Computed properties of La4O2Te3S (Cm)

This crystal was derived from La2OSe2 (Ibam) by replacing Se by S, then replacing 75% of the S by Te in an ordered pattern.

The geometry is from r2SCAN (our DFT code, 500 eV cutoff) under symmetry constraints. Single-point runs followed with G0W0@r2SCAN (VASP).

Computing times, on virtual CPUs of a shared AMD EPYC server
Method | k-points | One run
r2SCAN (our DFT code) | 5×5×5 | 3 min on 1 CPU
r2SCAN+D3(BJ) (our DFT code) | 5×5×5 | 98 s on 1 CPU
HSE06 (our DFT code) | 3×3×3 | 53 s on 2 CPUs
G0W0@r2SCAN (VASP) | 3×3×3 | not given
evGW0@r2SCAN (VASP) | 2×2×2 | not given
One run is the wall time to compute the 10-atom cell from scratch, at fixed geometry with those k-points, plus any analysis of its bands, orbitals and charges, which differs between methods.

The G0W0@r2SCAN k-mesh misses a band edge, which was reached by a step of 0.24 eV along the r2SCAN bands. Spin-orbit coupling is left out of the properties listed below, though the crystal holds Te. The formation energy's elemental references include the S8 molecule.

data_La4O2Te3S
_symmetry_space_group_name_H-M 'Cm'
_symmetry_Int_Tables_number 8
_cell_length_a 14.348
_cell_length_b 6.259
_cell_length_c 6.852
_cell_angle_alpha 90
_cell_angle_beta 118.2
_cell_angle_gamma 90
loop_
_atom_site_label
_atom_site_fract_x
_atom_site_fract_y
_atom_site_fract_z
O1 0.4975 0.2521 0.9985
Te1 0.8495 0 0.1866
Te2 0.1483 0 0.8095
Te3 0.6476 0 0.4767
S1 0.3604 0 0.5239
La1 0.5859 0 0.8868
La2 0.401 0 0.1218
La3 0.898 0 0.7132
La4 0.1144 0 0.2844

Band gap (eV): r2SCAN gives 0.92, G0W0@r2SCAN gives 1.36
Formation energy (eV/atom): r2SCAN gives −2.620
Volume per atom (Å³): r2SCAN gives 27.11

In r2SCAN the gap is indirect; the valence edge is mainly Te p; the conduction edge is mainly La d. The self-consistent evGW0@r2SCAN in the program VASP gives a band gap of 1.44 eV. PBEsol in our DFT code disagrees on the band gap, giving 0.46 eV. LDA in the program GPAW has no result, as it didn't converge within the allowed steps.

At 0 K, r2SCAN finds no imaginary vibration at the zone centre. Its r2SCAN energy of mixing from La2OS2 and La2OTe2 in the Ibam structure is +40 meV/atom.